Crystal record: ZrTiS2Se2 (P3m1)

ZrTiS2Se2 was built from ZrMoS2Se2 (P3m1; itself made from MoS2 by substitution) by replacing Mo by Ti.

Method
The geometry is from PBE+D3(BJ) (GPAW, 550 eV cutoff) under symmetry constraints. Single-point runs followed with r2SCAN+rVV10 (VASP).

Computing times, on virtual CPUs of a shared server
Method | k-points | One run
PBE+D3(BJ) (GPAW) | 12×12×3 | 2.4 min on 2 CPUs
r2SCAN+rVV10 (VASP) | 12×12×3 | not given
One run is the wall time to compute the 6-atom cell from scratch, at fixed geometry with those k-points, plus any analysis of its bands, orbitals and charges, which differs between methods.

The density of states is a broadened average over interpolated bands, and can be 20% or more from the value at the Fermi level itself. The orbitals' densities at the program's own Fermi level add up to more than the PBE+D3(BJ) density of states. Two such values in three are over 10% too low, and some by half. The formation energy's elemental references include the S8 molecule.

Properties
Property | Method and value
Formation energy (eV/atom) | PBE+D3(BJ) gives −1.227
Volume per atom (Å³) | PBE+D3(BJ) gives 21.28
Density of states at E_F (states/eV per atom) | PBE+D3(BJ) gives 0.30, r2SCAN+rVV10 gives 0.18

It has no band gap in PBE+D3(BJ). The tight-binding model GFN1-xTB disagrees on the density of states at E_F, giving 0.89 states/eV per atom.

Structure
The crystal is trigonal, P3m1 (No. 156), with a = 3.498 Å, c = 12.047 Å. Its sites are S 1b (1/3, 2/3, 0.6104), 1a (0, 0, 0.3779); Se 1b (1/3, 2/3, 0.8843), 1a (0, 0, 0.1259); Zr 1a (0, 0, 0.7375); Ti 1b (1/3, 2/3, 0.2639).